Relaxed structures: C12H12N2Te2

Hydrostatic pressure was applied to C12H12N2Te2. The atoms and the lattice relaxed at each pressure.

C12H12N2Te2 (P-1), relaxed in HSE06+D3 (VASP):
{"group": "P-1", "cell": {"a": 6.778, "b": 7.708, "c": 7.723, "alpha": 62.87, "beta": 87.15, "gamma": 67.5}, "sites": [["C", "2i", 0.0212, 0.6343, 0.6783], ["C", "2i", 0.0625, 0.5182, 0.2138], ["C", "2i", 0.0712, 0.2715, 0.84], ["C", "2i", 0.2778, 0.219, 0.7902], ["C", "2i", 0.2837, 0.4572, 0.1593], ["C", "2i", 0.3452, 0.3816, 0.6861], ["H", "2i", 0.0128, 0.1485, 0.922], ["H", "2i", 0.3067, 0.3595, 0.0862], ["H", "2i", 0.3114, 0.5978, 0.0583], ["H", "2i", 0.384, 0.0555, 0.8314], ["H", "2i", 0.4088, 0.3649, 0.2886], ["H", "2i", 0.4941, 0.6517, 0.3547], ["N", "2i", 0.2188, 0.5858, 0.6298], ["Te", "2i", 0.1698, 0.0386, 0.4168]]}

C12H12N2Te2 (P-1), relaxed in rVV10 (our DFT code):
{"group": "P-1", "cell": {"a": 6.679, "b": 7.537, "c": 7.628, "alpha": 63.89, "beta": 67.9, "gamma": 88.05}, "sites": [["C", "2i", 0.0166, 0.6784, 0.6337], ["C", "2i", 0.065, 0.2106, 0.5224], ["C", "2i", 0.0732, 0.843, 0.2658], ["C", "2i", 0.2828, 0.7903, 0.2153], ["C", "2i", 0.289, 0.1522, 0.4643], ["C", "2i", 0.349, 0.6836, 0.3808], ["H", "2i", 0.016, 0.9273, 0.1406], ["H", "2i", 0.3131, 0.0782, 0.363], ["H", "2i", 0.3137, 0.0482, 0.6073], ["H", "2i", 0.3926, 0.8315, 0.0511], ["H", "2i", 0.4187, 0.2832, 0.3748], ["H", "2i", 0.4878, 0.3586, 0.651], ["N", "2i", 0.218, 0.627, 0.587], ["Te", "2i", 0.1809, 0.4179, 0.0329]]}

C12H12N2Te2 (P-1), relaxed in r2SCAN+D3(BJ)-ATM (our DFT code):
{"group": "P-1", "cell": {"a": 6.729, "b": 7.525, "c": 7.704, "alpha": 63.68, "beta": 67.53, "gamma": 87.34}, "sites": [["C", "2i", 0.0219, 0.6781, 0.6351], ["C", "2i", 0.0623, 0.2141, 0.517], ["C", "2i", 0.0726, 0.8374, 0.274], ["C", "2i", 0.2809, 0.7861, 0.2225], ["C", "2i", 0.2853, 0.1579, 0.4571], ["C", "2i", 0.3489, 0.6823, 0.3844], ["H", "2i", 0.0134, 0.9186, 0.1518], ["H", "2i", 0.3096, 0.0828, 0.3587], ["H", "2i", 0.3126, 0.0561, 0.597], ["H", "2i", 0.3881, 0.8256, 0.0604], ["H", "2i", 0.4108, 0.2896, 0.3668], ["H", "2i", 0.4892, 0.3597, 0.648], ["N", "2i", 0.2214, 0.6276, 0.5877], ["Te", "2i", 0.1721, 0.4145, 0.0389]]}

C12H12N2Te2 (P-1), at 1.5 GPa, relaxed in HSE06+D3 (VASP):
{"group": "P-1", "cell": {"a": 6.555, "b": 7.336, "c": 7.47, "alpha": 63.48, "beta": 67.6, "gamma": 88.13}, "sites": [["C", "2i", 0.0206, 0.6793, 0.6303], ["C", "2i", 0.0634, 0.2098, 0.5271], ["C", "2i", 0.0754, 0.8435, 0.2575], ["C", "2i", 0.2882, 0.7921, 0.2043], ["C", "2i", 0.2899, 0.1512, 0.4664], ["C", "2i", 0.3564, 0.6866, 0.3717], ["H", "2i", 0.0156, 0.9262, 0.1313], ["H", "2i", 0.3128, 0.0413, 0.6118], ["H", "2i", 0.3145, 0.0788, 0.3612], ["H", "2i", 0.3986, 0.834, 0.0367], ["H", "2i", 0.4222, 0.2853, 0.377], ["H", "2i", 0.4775, 0.3542, 0.6616], ["N", "2i", 0.2242, 0.6288, 0.5813], ["Te", "2i", 0.1769, 0.4167, 0.035]]}

C12H12N2Te2 (P-1), at 1.5 GPa, relaxed in rVV10 (our DFT code):
{"group": "P-1", "cell": {"a": 6.529, "b": 7.236, "c": 7.446, "alpha": 64.2, "beta": 68.0, "gamma": 88.87}, "sites": [["C", "2i", 0.0154, 0.6791, 0.6308], ["C", "2i", 0.0662, 0.2074, 0.5294], ["C", "2i", 0.0754, 0.8463, 0.2547], ["C", "2i", 0.2892, 0.7928, 0.2034], ["C", "2i", 0.2933, 0.146, 0.4715], ["C", "2i", 0.3558, 0.6847, 0.3728], ["H", "2i", 0.017, 0.9311, 0.1269], ["H", "2i", 0.3156, 0.037, 0.6183], ["H", "2i", 0.3178, 0.07, 0.3668], ["H", "2i", 0.4019, 0.8352, 0.0356], ["H", "2i", 0.428, 0.2819, 0.381], ["H", "2i", 0.4773, 0.3573, 0.6588], ["N", "2i", 0.2207, 0.6262, 0.5835], ["Te", "2i", 0.1856, 0.4173, 0.0298]]}

C12H12N2Te2 (P-1), at 1.5 GPa, relaxed in r2SCAN+D3(BJ)-ATM (our DFT code):
{"group": "P-1", "cell": {"a": 6.536, "b": 7.202, "c": 7.465, "alpha": 64.1, "beta": 67.83, "gamma": 88.47}, "sites": [["C", "2i", 0.0201, 0.6795, 0.6312], ["C", "2i", 0.0642, 0.2097, 0.5261], ["C", "2i", 0.0744, 0.8417, 0.2597], ["C", "2i", 0.2879, 0.7895, 0.2075], ["C", "2i", 0.291, 0.15, 0.4663], ["C", "2i", 0.3565, 0.684, 0.3746], ["H", "2i", 0.0139, 0.9235, 0.1342], ["H", "2i", 0.3143, 0.04, 0.6109], ["H", "2i", 0.3157, 0.0757, 0.3613], ["H", "2i", 0.3983, 0.8304, 0.041], ["H", "2i", 0.4232, 0.2861, 0.3777], ["H", "2i", 0.4774, 0.3578, 0.6577], ["N", "2i", 0.2242, 0.6275, 0.5832], ["Te", "2i", 0.178, 0.414, 0.0351]]}

C12H12N2Te2 (P-1), at 3 GPa, relaxed in HSE06+D3 (VASP):
{"group": "P-1", "cell": {"a": 6.446, "b": 7.108, "c": 7.34, "alpha": 63.83, "beta": 67.56, "gamma": 88.81}, "sites": [["C", "2i", 0.0199, 0.6797, 0.629], ["C", "2i", 0.0638, 0.2081, 0.5312], ["C", "2i", 0.0775, 0.8443, 0.2504], ["C", "2i", 0.2929, 0.1475, 0.4702], ["C", "2i", 0.2938, 0.7926, 0.1965], ["C", "2i", 0.3622, 0.6872, 0.3667], ["H", "2i", 0.0166, 0.9258, 0.1227], ["H", "2i", 0.3134, 0.0329, 0.6181], ["H", "2i", 0.3186, 0.0749, 0.3613], ["H", "2i", 0.4064, 0.8346, 0.0263], ["H", "2i", 0.4292, 0.2852, 0.3811], ["H", "2i", 0.4687, 0.3528, 0.6667], ["N", "2i", 0.2265, 0.6286, 0.5793], ["Te", "2i", 0.1808, 0.4167, 0.0318]]}

C12H12N2Te2 (P-1), at 3 GPa, relaxed in r2SCAN+D3(BJ)-ATM (our DFT code):
{"group": "P-1", "cell": {"a": 6.443, "b": 7.003, "c": 7.344, "alpha": 64.24, "beta": 67.8, "gamma": 89.03}, "sites": [["C", "2i", 0.0193, 0.6799, 0.6299], ["C", "2i", 0.0646, 0.2081, 0.5305], ["C", "2i", 0.0763, 0.8426, 0.2525], ["C", "2i", 0.2927, 0.7904, 0.1998], ["C", "2i", 0.2934, 0.1464, 0.4709], ["C", "2i", 0.3617, 0.6852, 0.3698], ["H", "2i", 0.0147, 0.9229, 0.1253], ["H", "2i", 0.3139, 0.0311, 0.6183], ["H", "2i", 0.3193, 0.0725, 0.3619], ["H", "2i", 0.4052, 0.8317, 0.0308], ["H", "2i", 0.4291, 0.2857, 0.3832], ["H", "2i", 0.4696, 0.3556, 0.6624], ["N", "2i", 0.2261, 0.6273, 0.5816], ["Te", "2i", 0.1814, 0.4138, 0.0321]]}

C12H12N2Te2 (P-1), at 6 GPa, relaxed in HSE06+D3 (VASP):
{"group": "P-1", "cell": {"a": 6.346, "b": 6.79, "c": 7.193, "alpha": 63.78, "beta": 67.25, "gamma": 89.35}, "sites": [["C", "2i", 0.0203, 0.6809, 0.6275], ["C", "2i", 0.0625, 0.2067, 0.5373], ["C", "2i", 0.0815, 0.8418, 0.241], ["C", "2i", 0.2942, 0.1439, 0.4768], ["C", "2i", 0.3019, 0.7914, 0.1869], ["C", "2i", 0.3711, 0.6891, 0.3608], ["H", "2i", 0.0186, 0.9165, 0.1111], ["H", "2i", 0.3093, 0.0183, 0.6285], ["H", "2i", 0.3244, 0.0748, 0.3596], ["H", "2i", 0.4173, 0.8327, 0.0135], ["H", "2i", 0.4338, 0.2875, 0.3919], ["H", "2i", 0.4558, 0.3479, 0.6724], ["N", "2i", 0.2306, 0.6293, 0.5778], ["Te", "2i", 0.1852, 0.4165, 0.0275]]}

C12H12N2Te2 (P-1), at 6 GPa, relaxed in rVV10 (our DFT code):
{"group": "P-1", "cell": {"a": 6.353, "b": 6.781, "c": 7.186, "alpha": 115.37, "beta": 112.18, "gamma": 90.06}, "sites": [["C", "2i", 0.0142, 0.6793, 0.3709], ["C", "2i", 0.0658, 0.2049, 0.4623], ["C", "2i", 0.0803, 0.8463, 0.7595], ["C", "2i", 0.2967, 0.1395, 0.5198], ["C", "2i", 0.3, 0.7929, 0.8118], ["C", "2i", 0.367, 0.6862, 0.6362], ["H", "2i", 0.0197, 0.926, 0.8908], ["H", "2i", 0.3133, 0.0197, 0.3669], ["H", "2i", 0.3241, 0.0633, 0.6326], ["H", "2i", 0.4168, 0.8361, 0.985], ["H", "2i", 0.438, 0.2836, 0.6094], ["H", "2i", 0.4606, 0.3526, 0.3324], ["N", "2i", 0.2246, 0.625, 0.4189], ["Te", "2i", 0.1921, 0.4171, 0.9769]]}
